Tetragonal ZrWMo2N2 from first principles

ZrWMo2N2 was built from TiWMo2N2 (P4mm; itself made from TaMoN by substitution) by replacing Ti by Zr.

The geometry is from PBE (VASP, 520 eV cutoff) under symmetry constraints. Values from the machine-learned potential SevenNet-0 follow a separate relaxation.

Computing times, on virtual CPUs of a shared server
Method | k-points | One run
PBE (VASP) | 12×12×5 | 2 min on 1 CPU
SevenNet-0 | n/a | under 1 s on 1 CPU
One run is the wall time to compute the 6-atom cell from scratch, at fixed geometry with those k-points, plus any analysis of its bands, orbitals and charges, which differs between methods.

A machine-learned potential finds that this structure, once disturbed, distorts and gains at least 5 meV per atom. The plasma energy is the unscreened one, from the bands' slopes on the Fermi surface, which was sampled on a fine grid of its own, and not on the k-mesh. It is not the plasmon's energy, which is shifted by transitions between bands. Among metals that have been measured, Drude fits to optical data mostly come within 10% of such values for simple and noble metals. They are up to about 40% lower for transition metals and their compounds, and lower still for strongly correlated ones. The mean over directions is a root mean square, and can be far from the value in any one direction: here the values in the basal plane and along c differ by a factor of up to 2.0. Spin-orbit coupling can matter with W: in tests on metals with 5d elements, it lowered the plasma energy by 5% typically and 17% at most. The product ρλ of resistivity and mean free path follows from the Fermi surface alone, which was sampled on a fine grid of its own, and not on the k-mesh. It assumes one mean free path λ for all electrons, and gives neither ρ nor λ by itself. The smaller it is, the less resistivity a thin film's or wire's surfaces add. As a guide to real films it is rough: among metals that have been measured, fits to resistivity against thickness match it for some, and are larger for most, at times tenfold. The mean over directions is a harmonic one, and can be far from the value in any one direction: here the values in the basal plane and along c differ by a factor of up to 3.2. Spin-orbit coupling can matter with W: in tests on W and Pt, it raised ρλ by 10 to 25%.

data_ZrWMo2N2
_symmetry_space_group_name_H-M 'P4mm'
_symmetry_Int_Tables_number 99
_cell_length_a 3.131
_cell_length_b 3.131
_cell_length_c 7.817
_cell_angle_alpha 90
_cell_angle_beta 90
_cell_angle_gamma 90
loop_
_atom_site_label
_atom_site_fract_x
_atom_site_fract_y
_atom_site_fract_z
N1 0 0 0.3671
N2 0.5 0.5 0.6209
Zr1 0 0 0.6625
Mo1 0.5 0.5 0.9104
Mo2 0 0 0.1014
W1 0.5 0.5 0.3378

Property | PBE | SevenNet-0
Formation energy (eV/atom) | −0.608 | −0.587
Volume per atom (Å³) | 12.77 | 12.84
Drude plasma energy (mean over directions), in eV | 4.30 | n/a
Resistivity times mean free path, ρλ (mean over directions), in 10⁻¹⁶ Ω m² | 14.1 | n/a

It has no band gap in PBE, and the states at the Fermi level are mainly Mo d and W d.

At 0 K, SevenNet-0 finds no imaginary vibration in a supercell of 24 atoms.